Relaxed structures: BePb4SSe4

In BePb4SSe4, every Be atom was replaced by Zn or Sn. Each began in the structure of BePb4SSe4, and the atoms and the lattice relaxed within its symmetry.

ZnPb4SSe4 (I4mm), unstable to distortion according to a learned potential, relaxed in rev-vdW-DF2 (VASP):
{"group": "I4mm", "cell": {"a": 4.284, "c": 29.616}, "sites": [["Pb", "2a", 0, 0, 0.3978], ["Pb", "2a", 0, 0, 0.6053], ["Pb", "2a", 0, 0, 0.7968], ["Pb", "2a", 0, 0, 0.9989], ["S", "2a", 0, 0, 0.9027], ["Se", "2a", 0, 0, 0.1143], ["Se", "2a", 0, 0, 0.2862], ["Se", "2a", 0, 0, 0.4972], ["Se", "2a", 0, 0, 0.701], ["Zn", "2a", 0, 0, 0.2]]}
